Relaxed structures: La5Zn4Al

Films of La5Zn4Al were cut with (110) or (101) faces. Each has the bulk's composition, and bare surfaces. Indices refer to the conventional cell of the ordered crystal (P4/mmm). On the cubic axes of the simpler crystal in which Al and Zn aren't told apart, (110) is of the type {110} and (101) is of the type {510}. The in-plane lattice was held at the bulk's, and all atoms relaxed.

La5Zn4Al (P4/mmm), relaxed in PBEsol:
{"group": "P4/mmm", "cell": {"a": 3.689, "c": 18.641}, "sites": [["Al", "1d", 0.5, 0.5, 0.5], ["La", "1a", 0, 0, 0], ["La", "2g", 0, 0, 0.198], ["La", "2g", 0, 0, 0.3974], ["Zn", "2h", 0.5, 0.5, 0.0991], ["Zn", "2h", 0.5, 0.5, 0.2972]]}

La5Zn4Al (P4/mmm), relaxed in r2SCAN+SOC:
{"group": "P4/mmm", "cell": {"a": 3.749, "c": 19.01}, "sites": [["Al", "1d", 0.5, 0.5, 0.5], ["La", "1a", 0, 0, 0], ["La", "2g", 0, 0, 0.1979], ["La", "2g", 0, 0, 0.3976], ["Zn", "2h", 0.5, 0.5, 0.0991], ["Zn", "2h", 0.5, 0.5, 0.2967]]}

The (110) surface of La5Zn4Al (P4/mmm), 10.4 Å film, relaxed in r2SCAN:
40
Lattice="19.0165 0 0 0 5.3015 0 0 0 20.8258" pbc="T T F"
La 7.51 2.651 6.345
La 11.506 2.651 6.345
La 0 2.651 6.44
La 3.757 2.651 6.361
La 15.259 2.651 6.361
Zn 1.833 0 6.73
Zn 5.722 0 6.693
Zn 13.295 0 6.693
Zn 17.184 0 6.73
Al 9.508 0 6.762
Zn 5.57 2.651 8.81
Al 9.508 2.651 8.782
Zn 13.447 2.651 8.81
Zn 1.931 2.651 8.856
Zn 17.085 2.651 8.856
La 0 0 9.348
La 3.792 0 9.271
La 15.225 0 9.271
La 7.539 0 9.378
La 11.477 0 9.378
La 7.539 2.651 11.448
La 11.477 2.651 11.448
La 0 2.651 11.478
La 3.792 2.651 11.554
La 15.225 2.651 11.554
Zn 1.931 0 11.97
Zn 5.57 0 12.016
Al 9.508 0 12.044
Zn 13.447 0 12.016
Zn 17.085 0 11.97
Zn 1.833 2.651 14.096
Zn 5.722 2.651 14.133
Al 9.508 2.651 14.064
Zn 13.295 2.651 14.133
Zn 17.184 2.651 14.096
La 0 0 14.386
La 3.757 0 14.465
La 7.51 0 14.481
La 11.506 0 14.481
La 15.259 0 14.465

The (110) surface of La5Zn4Al (P4/mmm), 10.4 Å film, relaxed in PBEsol:
40
Lattice="18.6414 0 0 0 5.2167 0 0 0 20.8258" pbc="T T F"
La 3.68 2.608 6.407
La 7.364 2.608 6.382
La 11.277 2.608 6.382
La 14.962 2.608 6.407
La 0 2.608 6.46
Zn 1.825 0 6.802
Zn 5.593 0 6.769
Al 9.321 0 6.821
Zn 13.048 0 6.769
Zn 16.816 0 6.802
Zn 5.482 2.608 8.814
Al 9.321 2.608 8.805
Zn 13.159 2.608 8.814
Zn 1.876 2.608 8.861
Zn 16.766 2.608 8.861
La 3.721 0 9.32
La 14.92 0 9.32
La 0 0 9.359
La 7.383 0 9.394
La 11.259 0 9.394
La 7.383 2.608 11.432
La 11.259 2.608 11.432
La 0 2.608 11.467
La 3.721 2.608 11.506
La 14.92 2.608 11.506
Zn 1.876 0 11.965
Zn 5.482 0 12.012
Al 9.321 0 12.021
Zn 13.159 0 12.012
Zn 16.766 0 11.965
Zn 1.825 2.608 14.024
Al 9.321 2.608 14.005
Zn 16.816 2.608 14.024
Zn 5.593 2.608 14.057
Zn 13.048 2.608 14.057
La 0 0 14.366
La 3.68 0 14.419
La 7.364 0 14.444
La 11.277 0 14.444
La 14.962 0 14.419

The (110) surface of La5Zn4Al (P4/mmm), 10.4 Å film, relaxed in r2SCAN+SOC:
40
Lattice="19.012 0 0 0 5.302 0 0 0 20.8258" pbc="T T F"
La 7.509 2.651 6.345
La 11.503 2.651 6.345
La 0 2.651 6.444
La 3.759 2.651 6.358
La 15.253 2.651 6.358
Zn 1.833 0 6.729
Zn 5.721 0 6.693
Zn 13.291 0 6.693
Zn 17.179 0 6.729
Al 9.506 0 6.759
Zn 5.571 2.651 8.814
Al 9.506 2.651 8.783
Zn 13.441 2.651 8.814
Zn 1.936 2.651 8.857
Zn 17.076 2.651 8.857
La 0 0 9.346
La 3.792 0 9.263
La 15.22 0 9.263
La 7.539 0 9.374
La 11.473 0 9.374
La 0 2.651 11.48
La 7.539 2.651 11.452
La 11.473 2.651 11.452
La 3.792 2.651 11.562
La 15.22 2.651 11.562
Zn 1.936 0 11.969
Zn 5.571 0 12.012
Al 9.506 0 12.043
Zn 13.441 0 12.012
Zn 17.076 0 11.969
Zn 1.833 2.651 14.096
Zn 5.721 2.651 14.133
Al 9.506 2.651 14.067
Zn 13.291 2.651 14.133
Zn 17.179 2.651 14.096
La 0 0 14.382
La 3.759 0 14.467
La 7.509 0 14.481
La 11.503 0 14.481
La 15.253 0 14.467

The (101) surface of La5Zn4Al (P4/mmm), 10.9 Å film, relaxed in r2SCAN:
30
Lattice="19.3825 0 0 0 3.7487 0 0 0 23.1396" pbc="T T F"
La 10.823 0 6.627
Zn 2.269 1.874 6.717
La 14.927 0 7.349
Zn 5.184 1.874 7.377
Al 8.435 1.874 7.588
La 19.092 0 7.932
Zn 12.636 1.874 8.476
La 3.066 0 9.067
Zn 16.74 1.874 9.133
La 6.617 0 9.482
La 10.316 0 9.859
Zn 0.74 1.874 10.205
La 14.297 0 10.574
Zn 4.524 1.874 11.217
La 17.921 0 11.57
Al 8.23 1.874 11.57
Zn 11.936 1.874 11.923
La 2.163 0 12.566
Zn 15.721 1.874 12.934
La 6.144 0 13.281
La 9.843 0 13.657
Zn 19.103 1.874 14.007
La 13.394 0 14.073
Zn 3.824 1.874 14.664
La 16.751 0 15.208
Al 8.025 1.874 15.551
La 1.533 0 15.791
Zn 11.277 1.874 15.763
Zn 14.192 1.874 16.422
La 5.637 0 16.512

The (101) surface of La5Zn4Al (P4/mmm), 10.9 Å film, relaxed in PBEsol:
30
Lattice="19.0029 0 0 0 3.6887 0 0 0 23.1396" pbc="T T F"
La 10.653 0 6.726
Zn 2.21 1.844 6.788
La 14.664 0 7.388
Zn 5.105 1.844 7.432
Al 8.253 1.844 7.691
La 18.685 0 7.942
Zn 12.423 1.844 8.549
La 3.018 0 9.106
Zn 16.417 1.844 9.191
La 6.441 0 9.543
La 10.121 0 9.869
Zn 0.701 1.844 10.194
La 14.029 0 10.616
Zn 4.429 1.844 11.253
La 17.57 0 11.57
Al 8.069 1.844 11.57
Zn 11.708 1.844 11.887
La 2.109 0 12.524
Zn 15.437 1.844 12.946
La 6.016 0 13.27
La 9.697 0 13.596
Zn 18.724 1.844 13.949
La 13.12 0 14.033
Zn 3.715 1.844 14.59
La 16.456 0 15.198
Al 7.885 1.844 15.449
Zn 11.033 1.844 15.708
La 1.474 0 15.752
La 5.485 0 16.414
Zn 13.928 1.844 16.351

The (101) surface of La5Zn4Al (P4/mmm), 10.9 Å film, relaxed in r2SCAN+SOC:
30
Lattice="19.3781 0 0 0 3.7491 0 0 0 23.1396" pbc="T T F"
La 10.827 0 6.614
Zn 2.257 1.875 6.714
La 14.925 0 7.338
Zn 5.172 1.875 7.372
Al 8.448 1.875 7.585
La 19.076 0 7.933
Zn 12.637 1.875 8.469
La 3.066 0 9.057
Zn 16.724 1.875 9.134
La 6.622 0 9.47
La 10.321 0 9.866
Zn 0.741 1.875 10.206
La 14.283 0 10.581
Zn 4.531 1.875 11.205
La 17.917 0 11.57
Al 8.228 1.875 11.57
Zn 11.925 1.875 11.935
La 2.174 0 12.559
Zn 15.716 1.875 12.934
La 6.135 0 13.273
La 9.834 0 13.669
Zn 19.111 1.875 14.006
La 13.391 0 14.083
Zn 3.819 1.875 14.671
La 16.759 0 15.207
Al 8.008 1.875 15.555
La 1.532 0 15.801
Zn 11.285 1.875 15.768
Zn 14.199 1.875 16.426
La 5.63 0 16.526
